Relaxed structures: K4RuN6O12

One point defect at a time was put into K4RuN6O12: O vacancy (4-fold site); K vacancy (site 2 of 2); Ru interstitial. The perfect cell has 46 atoms. Its lattice was held, and the atoms relaxed.

K4RuN6O12 (R-3), relaxed in r2SCAN+D3(BJ):
{"group": "R-3", "cell": {"a": 7.347, "c": 22.141}, "sites": [["K", "6c", 0, 0, 0.19], ["K", "6c", 0, 0, 0.3814], ["N", "18f", 0.0748, 0.5446, 0.612], ["O", "18f", 0.0191, 0.7459, 0.9024], ["O", "18f", 0.0265, 0.7642, 0.7144], ["Ru", "3a", 0, 0, 0]]}

A neutral O vacancy (4-fold site) in K4RuN6O12 (R-3), 46-atom cell, relaxed in r2SCAN:
45
Lattice="3.7063 6.4195 0 3.7063 -6.4195 0 0 -4.2796 -14.9003" pbc="T T T"
Ru 7.394 -4.26 -14.882
K 3.688 -6.394 -13.855
O 2.605 -3.645 -13.83
O 5.554 -2.294 -13.829
O 2.904 -0.42 -13.83
N 5.95 -3.468 -13.667
N 1.39 -3.407 -13.664
N 3.722 0.511 -13.667
O 5.471 -4.113 -12.706
O 1.069 -2.675 -12.699
O 4.519 0.419 -12.705
K 3.69 -2.123 -11.695
K 3.683 2.14 -10.62
O 2.681 -3.871 -9.69
O 5.612 -2.428 -9.605
O 2.8 -0.354 -9.575
N 2.403 -3.077 -8.762
N 3.699 -0.522 -8.707
N 5.245 -2.97 -8.551
O 1.197 -2.792 -8.585
K 3.687 -6.508 -8.499
O 4.495 0.433 -8.523
Ru 3.828 -2.21 -7.569
K 3.682 2.202 -6.501
O 2.945 -4.721 -6.412
O 6.395 -1.506 -6.355
O 1.832 -0.148 -6.388
N 3.802 -3.818 -6.282
N 5.165 -1.298 -6.274
N 2.214 -1.329 -6.233
O 4.563 -3.88 -5.287
O 1.752 -1.952 -5.252
O 4.766 -0.567 -5.341
K 3.683 -6.384 -4.244
K 3.687 -2.124 -3.192
O 6.306 -1.575 -2.157
O 1.914 -0.121 -2.151
O 2.846 -4.655 -2.149
N 3.651 -4.75 -1.195
N 1.43 -0.771 -1.197
N 5.986 -0.835 -1.2
O 4.472 -3.822 -1.036
O 1.825 -1.946 -1.038
O 4.771 -0.59 -1.04
K 3.69 2.161 -1.029

A neutral O vacancy (4-fold site) in K4RuN6O12 (R-3), 46-atom cell, relaxed in PBEsol:
45
Lattice="3.7111 6.4278 0 3.7111 -6.4278 0 0 -4.2852 -14.8634" pbc="T T T"
Ru 7.406 -4.269 -14.846
K 3.694 -6.406 -13.857
O 2.609 -3.672 -13.812
O 5.58 -2.293 -13.807
O 2.896 -0.412 -13.81
N 5.98 -3.469 -13.637
N 1.392 -3.434 -13.638
N 3.715 0.52 -13.64
O 5.501 -4.109 -12.669
O 1.078 -2.701 -12.668
O 4.512 0.422 -12.675
K 3.698 -2.131 -11.684
K 3.714 2.134 -10.592
O 2.686 -3.851 -9.659
O 5.59 -2.505 -9.588
O 2.823 -0.361 -9.557
N 2.407 -3.057 -8.729
N 3.719 -0.536 -8.683
O 1.197 -2.77 -8.556
N 5.239 -2.986 -8.5
O 4.528 0.415 -8.503
K 3.692 -6.503 -8.441
Ru 3.824 -2.207 -7.537
K 3.651 2.226 -6.545
O 2.928 -4.711 -6.395
O 6.397 -1.509 -6.354
O 1.853 -0.125 -6.387
N 3.783 -3.803 -6.256
N 5.163 -1.312 -6.252
N 2.238 -1.307 -6.218
O 4.547 -3.873 -5.262
O 4.771 -0.593 -5.307
O 1.761 -1.927 -5.242
K 3.683 -6.389 -4.248
K 3.689 -2.128 -3.166
O 6.311 -1.558 -2.157
O 1.9 -0.136 -2.152
O 2.867 -4.67 -2.146
N 3.671 -4.771 -1.189
N 1.414 -0.781 -1.193
N 5.997 -0.82 -1.193
O 4.493 -3.841 -1.023
O 1.81 -1.958 -1.027
O 4.78 -0.575 -1.024
K 3.697 2.159 -0.996

A neutral O vacancy (4-fold site) in K4RuN6O12 (R-3), 46-atom cell, relaxed in r2SCAN+D3(BJ):
45
Lattice="3.6735 6.3627 0 3.6735 -6.3627 0 0 -4.2418 -14.7606" pbc="T T T"
Ru 7.325 -4.221 -14.74
K 3.651 -6.335 -13.682
O 2.59 -3.594 -13.684
O 5.484 -2.266 -13.684
O 2.879 -0.431 -13.684
N 1.376 -3.356 -13.524
N 5.875 -3.442 -13.53
N 3.699 0.498 -13.528
O 5.389 -4.096 -12.578
O 1.049 -2.619 -12.564
O 4.503 0.408 -12.57
K 3.652 -2.098 -11.562
K 3.629 2.125 -10.526
O 2.663 -3.879 -9.612
O 5.594 -2.355 -9.533
O 2.742 -0.336 -9.488
N 2.385 -3.074 -8.692
N 3.65 -0.504 -8.628
K 3.658 -6.451 -8.463
N 5.224 -2.931 -8.498
O 1.18 -2.783 -8.521
O 4.439 0.454 -8.442
Ru 3.802 -2.196 -7.506
K 3.665 2.178 -6.398
O 2.932 -4.7 -6.344
O 6.357 -1.484 -6.291
O 1.81 -0.155 -6.318
N 3.794 -3.802 -6.224
N 2.186 -1.338 -6.174
N 5.129 -1.273 -6.214
O 4.726 -0.538 -5.287
O 4.56 -3.86 -5.232
O 1.72 -1.97 -5.199
K 3.656 -6.331 -4.185
K 3.656 -2.106 -3.183
O 2.79 -4.601 -2.14
O 6.254 -1.593 -2.146
O 1.92 -0.099 -2.139
N 3.602 -4.695 -1.19
N 1.432 -0.756 -1.191
N 5.928 -0.845 -1.195
K 3.653 2.144 -1.053
O 4.424 -3.769 -1.037
O 1.825 -1.931 -1.039
O 4.714 -0.598 -1.044

A neutral K vacancy (site 2 of 2) in K4RuN6O12 (R-3), 46-atom cell, spin-polarized, relaxed in r2SCAN:
{"group": "R3", "cell": {"a": 7.413, "c": 44.701}, "sites": [["K", "3a", 0, 0, 0.0972], ["K", "3a", 0, 0, 0.1905], ["K", "3a", 0, 0, 0.3067], ["K", "3a", 0, 0, 0.4046], ["K", "3a", 0, 0, 0.5955], ["K", "3a", 0, 0, 0.8094], ["K", "3a", 0, 0, 0.9044], ["N", "9b", 0.0762, 0.5426, 0.1946], ["N", "9b", 0.0781, 0.5581, 0.6941], ["N", "9b", 0.2003, 0.7927, 0.6385], ["N", "9b", 0.2015, 0.4104, 0.1404], ["O", "9b", 0.015, 0.7411, 0.6402], ["O", "9b", 0.0228, 0.7633, 0.0509], ["O", "9b", 0.0235, 0.7512, 0.5494], ["O", "9b", 0.0263, 0.7608, 0.1443], ["O", "9b", 0.0836, 0.3936, 0.6183], ["O", "9b", 0.0876, 0.3963, 0.1189], ["O", "9b", 0.0957, 0.4022, 0.5242], ["O", "9b", 0.1302, 0.4076, 0.0201], ["Ru", "3a", 0, 0, 0.5009], ["Ru", "3a", 0, 0, 0.9998]]}

A neutral K vacancy (site 2 of 2) in K4RuN6O12 (R-3), 46-atom cell, spin-polarized, relaxed in PBEsol:
{"group": "R3", "cell": {"a": 7.422, "c": 44.59}, "sites": [["K", "3a", 0, 0, 0.0975], ["K", "3a", 0, 0, 0.1898], ["K", "3a", 0, 0, 0.3071], ["K", "3a", 0, 0, 0.4043], ["K", "3a", 0, 0, 0.5961], ["K", "3a", 0, 0, 0.8102], ["K", "3a", 0, 0, 0.904], ["N", "9b", 0.0782, 0.5416, 0.1946], ["N", "9b", 0.0801, 0.5572, 0.694], ["N", "9b", 0.1996, 0.7897, 0.6385], ["N", "9b", 0.204, 0.4123, 0.1405], ["O", "9b", 0.0136, 0.7362, 0.6401], ["O", "9b", 0.0253, 0.7679, 0.0511], ["O", "9b", 0.0256, 0.7585, 0.1445], ["O", "9b", 0.0257, 0.7549, 0.5496], ["O", "9b", 0.0851, 0.394, 0.6184], ["O", "9b", 0.0904, 0.3976, 0.1188], ["O", "9b", 0.0929, 0.4005, 0.5239], ["O", "9b", 0.1297, 0.4068, 0.0197], ["Ru", "3a", 0, 0, 0.501], ["Ru", "3a", 0, 0, 0.9997]]}

A neutral K vacancy (site 2 of 2) in K4RuN6O12 (R-3), 46-atom cell, spin-polarized, relaxed in r2SCAN+D3(BJ):
{"group": "R3", "cell": {"a": 7.347, "c": 44.282}, "sites": [["K", "3a", 0, 0, 0.0967], ["K", "3a", 0, 0, 0.1913], ["K", "3a", 0, 0, 0.306], ["K", "3a", 0, 0, 0.405], ["K", "3a", 0, 0, 0.5949], ["K", "3a", 0, 0, 0.8085], ["K", "3a", 0, 0, 0.9049], ["N", "9b", 0.0743, 0.544, 0.1948], ["N", "9b", 0.0762, 0.5593, 0.6943], ["N", "9b", 0.1985, 0.4086, 0.1403], ["N", "9b", 0.2013, 0.7958, 0.6384], ["O", "9b", 0.0148, 0.7449, 0.6402], ["O", "9b", 0.0187, 0.7564, 0.051], ["O", "9b", 0.0198, 0.7453, 0.5496], ["O", "9b", 0.0257, 0.7631, 0.144], ["O", "9b", 0.0796, 0.392, 0.6181], ["O", "9b", 0.0826, 0.3945, 0.1187], ["O", "9b", 0.0981, 0.405, 0.5245], ["O", "9b", 0.1307, 0.4098, 0.0204], ["Ru", "3a", 0, 0, 0.501], ["Ru", "3a", 0, 0, 0.9998]]}

A neutral Ru interstitial in K4RuN6O12 (R-3), 46-atom cell, relaxed in r2SCAN:
47
Lattice="3.7063 6.4195 0 3.7063 -6.4195 0 0 -4.2796 -14.9003" pbc="T T T"
Ru 0.093 -4.318 -14.584
K 3.879 -6.277 -13.843
O 5.698 -2.336 -13.567
O 3.022 -0.473 -13.618
O 2.658 -3.74 -13.545
N 6.043 -3.534 -13.436
N 1.454 -3.413 -13.413
N 3.833 0.453 -13.4
O 1.175 -2.522 -12.582
O 5.463 -4.211 -12.544
O 4.632 0.329 -12.453
K 3.778 -2.142 -11.544
K 3.733 2.29 -10.569
O 2.622 -3.65 -9.577
O 5.72 -2.109 -9.587
O 2.888 -0.208 -9.647
N 2.31 -2.836 -8.677
N 5.192 -2.763 -8.658
N 3.691 -0.306 -8.692
K 3.698 -6.233 -8.585
O 5.571 -3.94 -8.488
O 1.1 -2.568 -8.532
O 4.49 0.634 -8.5
Ru 3.719 -1.956 -7.49
O 2.889 -4.504 -6.458
O 6.337 -1.318 -6.471
O 1.91 0.049 -6.51
N 3.709 -3.578 -6.276
N 2.271 -1.135 -6.333
N 5.119 -1.106 -6.27
K 3.697 2.364 -6.334
O 1.736 -1.771 -5.396
O 4.472 -3.66 -5.284
O 4.803 -0.407 -5.285
K 3.767 -6.178 -4.549
K 3.31 -2.182 -3.19
O 3.146 3.194 -2.981
N 6.3 -2.3 -2.448
O 0.965 -0.697 -2.285
O 2.823 -5.048 -1.892
Ru 6.098 -0.693 -1.84
O 4.383 -0.352 -1.59
O 4.343 -3.851 -0.96
N 1.178 -1.04 -1.048
N 3.698 -4.892 -0.931
O 1.851 -2.07 -0.866
K 3.818 2.016 -0.642

A neutral Ru interstitial in K4RuN6O12 (R-3), 46-atom cell, relaxed in PBEsol:
47
Lattice="3.7111 6.4278 0 3.7111 -6.4278 0 0 -4.2852 -14.8634" pbc="T T T"
Ru 0.079 -4.309 -14.538
K 3.895 -6.256 -13.827
O 3.018 -0.459 -13.612
O 2.653 -3.749 -13.542
O 5.726 -2.324 -13.502
N 6.06 -3.532 -13.388
N 1.448 -3.421 -13.388
N 3.818 0.475 -13.371
O 5.466 -4.216 -12.505
O 1.183 -2.534 -12.547
O 4.606 0.346 -12.413
K 3.778 -2.142 -11.536
K 3.737 2.287 -10.528
O 2.636 -3.644 -9.565
O 5.711 -2.14 -9.574
O 2.899 -0.222 -9.619
N 2.326 -2.835 -8.657
N 3.714 -0.331 -8.673
N 5.188 -2.785 -8.633
K 3.714 -6.256 -8.545
O 1.112 -2.569 -8.506
O 4.528 0.602 -8.491
O 5.578 -3.959 -8.446
Ru 3.731 -1.97 -7.475
O 2.908 -4.527 -6.479
O 6.351 -1.361 -6.466
O 1.944 0.047 -6.495
K 3.737 2.339 -6.373
N 3.703 -3.581 -6.265
N 2.3 -1.142 -6.319
N 5.132 -1.131 -6.269
O 1.76 -1.777 -5.38
O 4.824 -0.405 -5.3
O 4.427 -3.651 -5.241
K 3.771 -6.196 -4.566
K 3.322 -2.143 -3.167
O 3.079 3.15 -2.893
N 6.288 -2.308 -2.392
O 0.902 -0.688 -2.286
O 2.833 -5.061 -1.892
Ru 6.124 -0.676 -1.839
O 4.409 -0.298 -1.641
N 1.142 -1.023 -1.041
N 3.691 -4.891 -0.912
O 4.31 -3.831 -0.925
O 1.851 -2.033 -0.869
K 3.889 2.015 -0.605

A neutral Ru interstitial in K4RuN6O12 (R-3), 46-atom cell, relaxed in r2SCAN+D3(BJ):
47
Lattice="3.6735 6.3627 0 3.6735 -6.3627 0 0 -4.2418 -14.7606" pbc="T T T"
Ru 0.089 -4.286 -14.437
K 3.811 -6.256 -13.656
O 2.99 -0.483 -13.466
O 2.635 -3.702 -13.381
O 5.614 -2.317 -13.439
N 5.964 -3.513 -13.302
N 1.432 -3.365 -13.269
N 3.81 0.435 -13.258
O 1.147 -2.455 -12.46
O 5.383 -4.192 -12.412
O 4.628 0.303 -12.327
K 3.74 -2.124 -11.411
K 3.703 2.276 -10.493
O 2.839 -0.184 -9.573
O 2.603 -3.647 -9.493
O 5.701 -2.062 -9.51
N 2.289 -2.821 -8.603
N 5.169 -2.723 -8.587
N 3.649 -0.281 -8.622
K 3.676 -6.173 -8.539
O 1.081 -2.548 -8.464
O 5.544 -3.901 -8.424
O 4.448 0.657 -8.433
Ru 3.691 -1.929 -7.425
O 2.863 -4.464 -6.381
O 6.297 -1.279 -6.402
O 1.884 0.067 -6.446
N 2.24 -1.118 -6.273
N 3.693 -3.545 -6.215
N 5.08 -1.071 -6.203
K 3.66 2.353 -6.225
O 1.701 -1.759 -5.342
O 4.472 -3.629 -5.233
O 4.758 -0.379 -5.215
K 3.744 -6.104 -4.489
K 3.268 -2.194 -3.169
O 3.166 3.16 -3.026
N 6.261 -2.302 -2.475
O 0.979 -0.697 -2.271
O 2.79 -5.005 -1.891
Ru 6.043 -0.708 -1.833
O 4.33 -0.378 -1.573
O 4.313 -3.809 -0.961
N 1.178 -1.048 -1.033
N 3.661 -4.845 -0.927
O 1.831 -2.089 -0.85
K 3.74 1.987 -0.656
